Relaxed structures: K2BiCPO7

A uniaxial stress strained K2BiCPO7 along [100]. Positive strain is tensile. Indices refer to the conventional cell of the ordered crystal (P21/m). The atoms and the rest of the lattice relaxed, so that the only stress is the imposed one.

K2BiCPO7 (P21/m), relaxed in PBEsol (VASP):
{"group": "P2_1/m", "cell": {"a": 5.855, "b": 7.112, "c": 9.803, "beta": 91.12}, "sites": [["Bi", "2e", 0.1902, 0.75, 0.6065], ["C", "2e", 0.2538, 0.75, 0.8857], ["K", "4f", 0.2599, 0.5145, 0.2169], ["O", "2e", 0.0526, 0.75, 0.8215], ["O", "2e", 0.2025, 0.25, 0.4245], ["O", "2e", 0.2742, 0.75, 0.0128], ["O", "2e", 0.4288, 0.75, 0.8033], ["O", "2e", 0.4747, 0.75, 0.3991], ["O", "4f", 0.1506, 0.0742, 0.6471], ["P", "2e", 0.2641, 0.25, 0.5816]]}

K2BiCPO7 (P21/m), +1.5% uniaxial strain along [100], relaxed in PBEsol (VASP):
{"group": "P2_1/m", "cell": {"a": 5.942, "b": 7.093, "c": 9.742, "beta": 91.16}, "sites": [["Bi", "2e", 0.188, 0.75, 0.6052], ["C", "2e", 0.2549, 0.75, 0.8852], ["K", "4f", 0.2603, 0.5126, 0.2175], ["O", "2e", 0.0557, 0.75, 0.8216], ["O", "2e", 0.1999, 0.25, 0.4237], ["O", "2e", 0.2771, 0.75, 0.013], ["O", "2e", 0.4262, 0.75, 0.8013], ["O", "2e", 0.4804, 0.75, 0.3993], ["O", "4f", 0.1496, 0.0739, 0.6475], ["P", "2e", 0.2622, 0.25, 0.5817]]}

K2BiCPO7 (P21/m), +3% uniaxial strain along [100], relaxed in PBEsol (VASP):
{"group": "P2_1/m", "cell": {"a": 6.029, "b": 7.074, "c": 9.681, "beta": 91.15}, "sites": [["Bi", "2e", 0.1857, 0.75, 0.604], ["C", "2e", 0.2555, 0.75, 0.8848], ["K", "4f", 0.2615, 0.5109, 0.2182], ["O", "2e", 0.0582, 0.75, 0.8218], ["O", "2e", 0.1971, 0.25, 0.423], ["O", "2e", 0.2791, 0.75, 0.0132], ["O", "2e", 0.4233, 0.75, 0.7994], ["O", "2e", 0.4863, 0.75, 0.3995], ["O", "4f", 0.1484, 0.0737, 0.6481], ["P", "2e", 0.26, 0.25, 0.5818]]}

K2BiCPO7 (P21/m), +4.5% uniaxial strain along [100], relaxed in PBEsol (VASP):
{"group": "P2_1/m", "cell": {"a": 6.117, "b": 7.057, "c": 9.632, "beta": 91.23}, "sites": [["Bi", "2e", 0.1836, 0.75, 0.6029], ["C", "2e", 0.2553, 0.75, 0.8843], ["K", "4f", 0.2628, 0.5093, 0.2187], ["O", "2e", 0.0603, 0.75, 0.8215], ["O", "2e", 0.1941, 0.25, 0.4225], ["O", "2e", 0.2795, 0.75, 0.0134], ["O", "2e", 0.4201, 0.75, 0.7982], ["O", "2e", 0.4921, 0.75, 0.3996], ["O", "4f", 0.1474, 0.0735, 0.6486], ["P", "2e", 0.258, 0.25, 0.582]]}

K2BiCPO7 (P21/m), +4.5% uniaxial strain along [100], other dimensions held, relaxed in PBEsol (VASP):
{"group": "P2_1/m", "cell": {"a": 6.117, "b": 7.112, "c": 9.803, "beta": 91.2}, "sites": [["Bi", "2e", 0.1838, 0.75, 0.6059], ["C", "2e", 0.2517, 0.75, 0.8841], ["K", "4f", 0.2644, 0.5106, 0.2201], ["O", "2e", 0.058, 0.75, 0.8198], ["O", "2e", 0.1921, 0.25, 0.4229], ["O", "2e", 0.271, 0.75, 0.0112], ["O", "2e", 0.4187, 0.75, 0.8011], ["O", "2e", 0.4927, 0.75, 0.4027], ["O", "4f", 0.1475, 0.0742, 0.6456], ["P", "2e", 0.2571, 0.25, 0.5799]]}
